Relaxed structures: ThPb

The crystal structure of ThPb was changed from I41/amd to CsCl type or CuPt type. The composition was held, and the atoms and the lattice relaxed within each structure's symmetry.

ThPb (I41/amd), relaxed in BLYP (VASP):
{"group": "I4_1/amd", "origin": 2, "cell": {"a": 4.797, "c": 11.585}, "sites": [["Pb", "4a", 0, 0.25, 0.875], ["Th", "4b", 0, 0.25, 0.375]]}

ThPb (Pm-3m), unstable to distortion according to a learned potential, relaxed in BLYP (VASP):
{"group": "Pm-3m", "cell": {"a": 4.033}, "sites": [["Pb", "1b", 0.5, 0.5, 0.5], ["Th", "1a", 0, 0, 0]]}

ThPb (R-3m), relaxed in PBEsol (our DFT code):
{"group": "R-3m", "cell": {"a": 3.481, "c": 16.628}, "sites": [["Pb", "3b", 0, 0, 0.5], ["Th", "3a", 0, 0, 0]]}

ThPb (R-3m), relaxed in BLYP (VASP):
{"group": "R-3m", "cell": {"a": 3.635, "c": 17.326}, "sites": [["Pb", "3b", 0, 0, 0.5], ["Th", "3a", 0, 0, 0]]}
